TaZrAsP (P3m1)

This crystal was modelled from TaNbAsP (P3m1; itself made from TaP by substitution) by replacing Nb by Zr.

We optimised the atoms and lattice with plane-wave PBE in GPAW, keeping the symmetry. For comparison we relaxed it with the machine-learned potential PET-OMat-S, LAK (VASP) and vdW-DF-cx (VASP).

Computing times, on virtual CPUs of a shared server
Method | k-points | One run
PBE (GPAW) | 12×12×5 | 2 min on 2 CPUs
vdW-DF-cx (VASP) | 12×12×5 | not given
LAK (VASP) | 12×12×5 | not given
PET-OMat-S | n/a | under 1 s on 1 CPU
One run is the wall time to compute the 4-atom cell from scratch, at fixed geometry with those k-points, plus any analysis of its bands, orbitals and charges, which differs between methods.

The density of states is a broadened average over interpolated bands, and can be 20% or more from the value at the Fermi level itself. The formation energy's elemental references include orthorhombic P. The Fermi velocity is from interpolated bands, which at times puts it 10 to 20% too low.

Formation energy (eV/atom): PBE gives −0.915, PET-OMat-S gives −0.926, LAK gives −0.897, vdW-DF-cx gives −0.942
Volume per atom (Å³): PBE gives 18.20, PET-OMat-S gives 18.06, LAK gives 18.61, vdW-DF-cx gives 17.81
Bulk modulus (GPa): PET-OMat-S gives 142
Density of states at E_F (states/eV per atom): PBE gives 0.85, LAK gives 0.80, vdW-DF-cx gives 0.84
Mean Fermi velocity (10⁵ m/s): PBE gives 2.5, LAK gives 2.7, vdW-DF-cx gives 2.6

It has no band gap in PBE, and the states at the Fermi level are mainly Zr d and Ta d.

At 0 K, PET-OMat-S finds no imaginary vibration in a supercell of 64 atoms.

The crystal is trigonal, P3m1 (No. 156), with a = 3.482 Å, c = 6.933 Å. Its sites are P 1b (1/3, 2/3, 0.236); As 1b (1/3, 2/3, 0.763); Zr 1a (0, 0, 0.490); Ta 1a (0, 0, 0.011).